Relaxed structures: KHCl2

In KHCl2, a fraction x of the K atoms was replaced by Na. Every composition used one cell of 12 atoms with 3 of these sites, and the atoms and the lattice relaxed.

KHCl2 (C2/m), relaxed in HSE06 (our DFT code):
{"group": "C2/m", "cell": {"a": 8.529, "b": 4.924, "c": 6.641, "beta": 115.33}, "sites": [["Cl", "4i", 0.0861, 0.5, 0.7581], ["H", "2d", 0, 0.5, 0.5], ["K", "2a", 0, 0, 0]]}

KHCl2 (C2/m), relaxed in PBEsol (VASP):
{"group": "C2/m", "cell": {"a": 8.427, "b": 4.864, "c": 6.544, "beta": 115.4}, "sites": [["Cl", "4i", 0.0877, 0.5, 0.7629], ["H", "2d", 0, 0.5, 0.5], ["K", "2a", 0, 0, 0]]}

KHCl2 (C2/m), relaxed in r2SCAN (our DFT code):
{"group": "C2/m", "cell": {"a": 8.437, "b": 4.87, "c": 6.61, "beta": 115.15}, "sites": [["Cl", "4i", 0.0866, 0.5, 0.7594], ["H", "2d", 0, 0.5, 0.5], ["K", "2a", 0, 0, 0]]}

K2NaH3Cl6 (C2/m), relaxed in PBEsol (VASP):
{"group": "C2/m", "cell": {"a": 8.051, "b": 13.988, "c": 6.479, "beta": 114.77}, "sites": [["Cl", "4i", 0.111, 0.5, 0.7623], ["Cl", "8j", 0.0731, 0.1528, 0.7633], ["H", "2d", 0, 0.5, 0.5], ["H", "4h", 0, 0.1516, 0.5], ["K", "4g", 0, 0.3335, 0], ["Na", "2a", 0, 0, 0]]}

K2NaH3Cl6 (C2/m), relaxed in r2SCAN (our DFT code):
{"group": "C2/m", "cell": {"a": 8.036, "b": 13.958, "c": 6.536, "beta": 114.46}, "sites": [["Cl", "4i", 0.1116, 0.5, 0.7587], ["Cl", "8j", 0.0711, 0.1518, 0.7599], ["H", "2d", 0, 0.5, 0.5], ["H", "4h", 0, 0.1503, 0.5], ["K", "4g", 0, 0.3334, 0], ["Na", "2a", 0, 0, 0]]}

KNa2H3Cl6 (C2/m), relaxed in PBEsol (VASP):
{"group": "C2/m", "cell": {"a": 7.683, "b": 13.364, "c": 6.421, "beta": 113.73}, "sites": [["Cl", "4i", 0.0573, 0, 0.7615], ["Cl", "8j", 0.0999, 0.3191, 0.7638], ["H", "2c", 0, 0, 0.5], ["H", "4h", 0, 0.3187, 0.5], ["K", "2b", 0, 0.5, 0], ["Na", "4g", 0, 0.167, 0]]}

KNa2H3Cl6 (C2/m), relaxed in r2SCAN (our DFT code):
{"group": "C2/m", "cell": {"a": 7.641, "b": 13.293, "c": 6.475, "beta": 113.43}, "sites": [["Cl", "4i", 0.0537, 0, 0.7579], ["Cl", "8j", 0.0997, 0.318, 0.7605], ["H", "2c", 0, 0, 0.5], ["H", "4h", 0, 0.3175, 0.5], ["K", "2b", 0, 0.5, 0], ["Na", "4g", 0, 0.167, 0]]}

NaHCl2 (C2/m), relaxed in HSE06 (our DFT code):
{"group": "C2/m", "cell": {"a": 7.444, "b": 4.299, "c": 6.392, "beta": 112.89}, "sites": [["Cl", "4i", 0.0875, 0.5, 0.7629], ["H", "2d", 0, 0.5, 0.5], ["Na", "2a", 0, 0, 0]]}

NaHCl2 (C2/m), relaxed in PBEsol (VASP):
{"group": "C2/m", "cell": {"a": 7.374, "b": 4.257, "c": 6.345, "beta": 112.81}, "sites": [["Cl", "4i", 0.0885, 0.5, 0.7656], ["H", "2d", 0, 0.5, 0.5], ["Na", "2a", 0, 0, 0]]}

NaHCl2 (C2/m), relaxed in r2SCAN (our DFT code):
{"group": "C2/m", "cell": {"a": 7.313, "b": 4.222, "c": 6.388, "beta": 112.41}, "sites": [["Cl", "4i", 0.0876, 0.5, 0.7626], ["H", "2d", 0, 0.5, 0.5], ["Na", "2a", 0, 0, 0]]}
